Relaxed structures: W2MoN3

Biaxial strain was applied to W2MoN3 in the (010) plane. Positive strain is tensile. Indices refer to the conventional cell of the ordered crystal (Amm2). On the hexagonal axes of the simpler crystal in which Mo and W aren't told apart, (010) is of the type {11-20}. The atoms and the rest of the lattice relaxed, so that the only stress is the imposed one.

W2MoN3 (Amm2), -3% biaxial strain in the (010) plane, relaxed in PBE (VASP):
{"group": "Amm2", "cell": {"a": 2.801, "b": 2.94, "c": 14.491}, "sites": [["Mo", "2b", 0.5, 0, 0.0015], ["N", "2a", 0, 0, 0.2213], ["N", "2a", 0, 0, 0.5565], ["N", "2a", 0, 0, 0.8872], ["W", "2b", 0.5, 0, 0.3338], ["W", "2b", 0.5, 0, 0.6664]]}

W2MoN3 (Amm2), -1.5% biaxial strain in the (010) plane, relaxed in PBE (VASP):
{"group": "Amm2", "cell": {"a": 2.844, "b": 2.903, "c": 14.715}, "sites": [["Mo", "2b", 0.5, 0, 0.0013], ["N", "2a", 0, 0, 0.2215], ["N", "2a", 0, 0, 0.5572], ["N", "2a", 0, 0, 0.8872], ["W", "2b", 0.5, 0, 0.3333], ["W", "2b", 0.5, 0, 0.6661]]}

W2MoN3 (Amm2), +1.5% biaxial strain in the (010) plane, relaxed in PBE (VASP):
{"group": "Amm2", "cell": {"a": 2.931, "b": 2.844, "c": 15.164}, "sites": [["Mo", "2b", 0.5, 0, 0.0016], ["N", "2a", 0, 0, 0.2217], ["N", "2a", 0, 0, 0.5583], ["N", "2a", 0, 0, 0.8868], ["W", "2b", 0.5, 0, 0.3326], ["W", "2b", 0.5, 0, 0.6657]]}

W2MoN3 (Amm2), +3% biaxial strain in the (010) plane, relaxed in PBE (VASP):
{"group": "Amm2", "cell": {"a": 2.974, "b": 2.819, "c": 15.388}, "sites": [["Mo", "2b", 0.5, 0, 0.0023], ["N", "2a", 0, 0, 0.2216], ["N", "2a", 0, 0, 0.5587], ["N", "2a", 0, 0, 0.8863], ["W", "2b", 0.5, 0, 0.3323], ["W", "2b", 0.5, 0, 0.6655]]}

W2MoN3 (Amm2), +3% biaxial strain in the (010) plane, other dimensions held, relaxed in PBE (VASP):
{"group": "Amm2", "cell": {"a": 2.974, "b": 2.872, "c": 15.388}, "sites": [["Mo", "2b", 0.5, 0, 0.9976], ["N", "2a", 0, 0, 0.1139], ["N", "2a", 0, 0, 0.4412], ["N", "2a", 0, 0, 0.7785], ["W", "2b", 0.5, 0, 0.3344], ["W", "2b", 0.5, 0, 0.6678]]}
